Relaxed structures: Ru4Pt2NiAl7

A uniaxial stress strained Ru4Pt2NiAl7 along [110]. Positive strain is tensile. The atoms and the rest of the lattice relaxed, so that the only stress is the imposed one.

Ru4Pt2NiAl7 (P4mm), -1.2% uniaxial strain along [110], relaxed in r2SCAN (VASP):
{"group": "Cmm2", "cell": {"a": 4.22, "b": 4.281, "c": 20.535}, "sites": [["Al", "2a", 0, 0, 0.14], ["Al", "2a", 0, 0, 0.2791], ["Al", "2a", 0, 0, 0.4347], ["Al", "2a", 0, 0, 0.5705], ["Al", "2a", 0, 0, 0.7227], ["Al", "2a", 0, 0, 0.8565], ["Al", "2a", 0, 0, 0.9964], ["Ni", "2b", 0, 0.5, 0.7847], ["Pt", "2b", 0, 0.5, 0.3585], ["Pt", "2b", 0, 0.5, 0.6489], ["Ru", "2b", 0, 0.5, 0.0683], ["Ru", "2b", 0, 0.5, 0.2134], ["Ru", "2b", 0, 0.5, 0.5035], ["Ru", "2b", 0, 0.5, 0.9227]]}

Ru4Pt2NiAl7 (P4mm), -1.2% uniaxial strain along [110], relaxed in PBEsol (VASP):
{"group": "Cmm2", "cell": {"a": 4.214, "b": 4.274, "c": 20.491}, "sites": [["Al", "2a", 0, 0, 0.1399], ["Al", "2a", 0, 0, 0.2793], ["Al", "2a", 0, 0, 0.4346], ["Al", "2a", 0, 0, 0.5706], ["Al", "2a", 0, 0, 0.7227], ["Al", "2a", 0, 0, 0.8565], ["Al", "2a", 0, 0, 0.9966], ["Ni", "2b", 0, 0.5, 0.7848], ["Pt", "2b", 0, 0.5, 0.3584], ["Pt", "2b", 0, 0.5, 0.6488], ["Ru", "2b", 0, 0.5, 0.0684], ["Ru", "2b", 0, 0.5, 0.2132], ["Ru", "2b", 0, 0.5, 0.5033], ["Ru", "2b", 0, 0.5, 0.923]]}

Ru4Pt2NiAl7 (P4mm), +1.2% uniaxial strain along [110], relaxed in r2SCAN (VASP):
{"group": "Cmm2", "cell": {"a": 4.261, "b": 4.322, "c": 20.385}, "sites": [["Al", "2a", 0, 0, 0.0035], ["Al", "2a", 0, 0, 0.1432], ["Al", "2a", 0, 0, 0.2776], ["Al", "2a", 0, 0, 0.4294], ["Al", "2a", 0, 0, 0.5655], ["Al", "2a", 0, 0, 0.7208], ["Al", "2a", 0, 0, 0.8601], ["Ni", "2b", 0, 0.5, 0.2154], ["Pt", "2b", 0, 0.5, 0.351], ["Pt", "2b", 0, 0.5, 0.6415], ["Ru", "2b", 0, 0.5, 0.0775], ["Ru", "2b", 0, 0.5, 0.4965], ["Ru", "2b", 0, 0.5, 0.7865], ["Ru", "2b", 0, 0.5, 0.9317]]}

Ru4Pt2NiAl7 (P4mm), +1.2% uniaxial strain along [110], relaxed in PBEsol (VASP):
{"group": "Cmm2", "cell": {"a": 4.257, "b": 4.316, "c": 20.326}, "sites": [["Al", "2a", 0, 0, 0.0033], ["Al", "2a", 0, 0, 0.1432], ["Al", "2a", 0, 0, 0.2777], ["Al", "2a", 0, 0, 0.4293], ["Al", "2a", 0, 0, 0.5656], ["Al", "2a", 0, 0, 0.7206], ["Al", "2a", 0, 0, 0.8602], ["Ni", "2b", 0, 0.5, 0.2153], ["Pt", "2b", 0, 0.5, 0.3511], ["Pt", "2b", 0, 0.5, 0.6416], ["Ru", "2b", 0, 0.5, 0.0771], ["Ru", "2b", 0, 0.5, 0.4966], ["Ru", "2b", 0, 0.5, 0.7867], ["Ru", "2b", 0, 0.5, 0.9316]]}

Ru4Pt2NiAl7 (P4mm), +2.4% uniaxial strain along [110], relaxed in r2SCAN (VASP):
{"group": "Cmm2", "cell": {"a": 4.252, "b": 4.374, "c": 20.32}, "sites": [["Al", "2a", 0, 0, 0.0034], ["Al", "2a", 0, 0, 0.1431], ["Al", "2a", 0, 0, 0.2778], ["Al", "2a", 0, 0, 0.4294], ["Al", "2a", 0, 0, 0.5656], ["Al", "2a", 0, 0, 0.7207], ["Al", "2a", 0, 0, 0.8601], ["Ni", "2b", 0, 0.5, 0.2154], ["Pt", "2b", 0, 0.5, 0.3509], ["Pt", "2b", 0, 0.5, 0.6415], ["Ru", "2b", 0, 0.5, 0.0775], ["Ru", "2b", 0, 0.5, 0.4965], ["Ru", "2b", 0, 0.5, 0.7865], ["Ru", "2b", 0, 0.5, 0.9316]]}

Ru4Pt2NiAl7 (P4mm), +2.4% uniaxial strain along [110], relaxed in PBEsol (VASP):
{"group": "Cmm2", "cell": {"a": 4.248, "b": 4.368, "c": 20.255}, "sites": [["Al", "2a", 0, 0, 0.0032], ["Al", "2a", 0, 0, 0.1431], ["Al", "2a", 0, 0, 0.2778], ["Al", "2a", 0, 0, 0.4293], ["Al", "2a", 0, 0, 0.5658], ["Al", "2a", 0, 0, 0.7206], ["Al", "2a", 0, 0, 0.8603], ["Ni", "2b", 0, 0.5, 0.2153], ["Pt", "2b", 0, 0.5, 0.3511], ["Pt", "2b", 0, 0.5, 0.6416], ["Ru", "2b", 0, 0.5, 0.0771], ["Ru", "2b", 0, 0.5, 0.4966], ["Ru", "2b", 0, 0.5, 0.7867], ["Ru", "2b", 0, 0.5, 0.9316]]}

Ru4Pt2NiAl7 (P4mm), +2.4% uniaxial strain along [110], other dimensions held, relaxed in r2SCAN (VASP):
{"group": "Cmm2", "cell": {"a": 4.271, "b": 4.374, "c": 20.456}, "sites": [["Al", "2a", 0, 0, 0.0034], ["Al", "2a", 0, 0, 0.1429], ["Al", "2a", 0, 0, 0.2779], ["Al", "2a", 0, 0, 0.4295], ["Al", "2a", 0, 0, 0.5655], ["Al", "2a", 0, 0, 0.7208], ["Al", "2a", 0, 0, 0.8601], ["Ni", "2b", 0, 0.5, 0.2155], ["Pt", "2b", 0, 0.5, 0.351], ["Pt", "2b", 0, 0.5, 0.6414], ["Ru", "2b", 0, 0.5, 0.0774], ["Ru", "2b", 0, 0.5, 0.4965], ["Ru", "2b", 0, 0.5, 0.7864], ["Ru", "2b", 0, 0.5, 0.9316]]}

Ru4Pt2NiAl7 (P4mm), +2.4% uniaxial strain along [110], other dimensions held, relaxed in PBEsol (VASP):
{"group": "Cmm2", "cell": {"a": 4.265, "b": 4.368, "c": 20.404}, "sites": [["Al", "2a", 0, 0, 0.0031], ["Al", "2a", 0, 0, 0.1429], ["Al", "2a", 0, 0, 0.2779], ["Al", "2a", 0, 0, 0.4295], ["Al", "2a", 0, 0, 0.5657], ["Al", "2a", 0, 0, 0.7207], ["Al", "2a", 0, 0, 0.8602], ["Ni", "2b", 0, 0.5, 0.2154], ["Pt", "2b", 0, 0.5, 0.3511], ["Pt", "2b", 0, 0.5, 0.6416], ["Ru", "2b", 0, 0.5, 0.077], ["Ru", "2b", 0, 0.5, 0.4967], ["Ru", "2b", 0, 0.5, 0.7866], ["Ru", "2b", 0, 0.5, 0.9315]]}
